TlSnSbBr6 (P312)

This crystal was built from TlGeSbBr6 (P3) by replacing Ge by Sn.

How was it computed?
HSE06: hybrid DFT (VASP), gave the structure
r2SCAN: meta-GGA DFT (VASP), relaxed for itself
PET-OMAD-S: machine-learned potential, relaxed for itself

Computing times, on virtual CPUs of a shared AMD EPYC server
Method | k-points | One run
HSE06 (VASP) | 2×2×2 | 5.7 min on 2 CPUs
r2SCAN (VASP) | 4×4×4 | 2.3 min on 2 CPUs
rSCAN (VASP) | 4×4×4 | 3.6 min on 1 CPU
SCAN+rVV10 (VASP) | 4×4×4 | 2.3 min on 2 CPUs
HSE12s (VASP) | 2×2×2 | 2 min on 6 CPUs
PET-OMAD-S | n/a | under 1 s on 1 CPU
One run is the wall time to compute the 9-atom cell from scratch, at fixed geometry with those k-points, plus any analysis of its bands, orbitals and charges, which differs between methods. Semilocal runs correct the energies, forces and stresses of HSE06 (VASP) and HSE12s (VASP) for a coarse k-mesh, and a single run's time leaves them out.

Spin-orbit coupling is left out of the properties listed below, though the crystal holds Sb and Tl. The formation energy's elemental references include the Br2 molecule. The HSE06 k-mesh is coarse, which can put its gap about 0.05 eV off.

What does the calculation predict?
Property | Method and value
Band gap (eV) | HSE06 gives 2.80, r2SCAN gives 2.29
Formation energy (eV/atom) | HSE06 gives −0.819, r2SCAN gives −0.905, PET-OMAD-S gives −0.819
Volume per atom (Å³) | HSE06 gives 39.34, r2SCAN gives 38.19, PET-OMAD-S gives 36.72
Bulk modulus (GPa) | PET-OMAD-S gives 15
Harmonic-mean hole mass (m_e) | r2SCAN gives 0.63

In HSE06 the valence edge is mainly Br p.

What is known of its stability?
At 0 K, PET-OMAD-S finds a vibration that is very soft or unstable.

Where are the atoms?
data_TlSnSbBr6
_symmetry_space_group_name_H-M 'P312'
_symmetry_Int_Tables_number 149
_cell_length_a 7.489
_cell_length_b 7.489
_cell_length_c 7.29
_cell_angle_alpha 90
_cell_angle_beta 90
_cell_angle_gamma 120
loop_
_atom_site_label
_atom_site_fract_x
_atom_site_fract_y
_atom_site_fract_z
Sn1 0.3333 0.6667 0
Br1 0.3738 0.019 0.2264
Sb1 0.6667 0.3333 0
Tl1 0 0 0.5

Tl has 6 Br at 3.38 Å; Sn has 6 Br at 3.00 Å; Sb has 6 Br at 2.81 Å.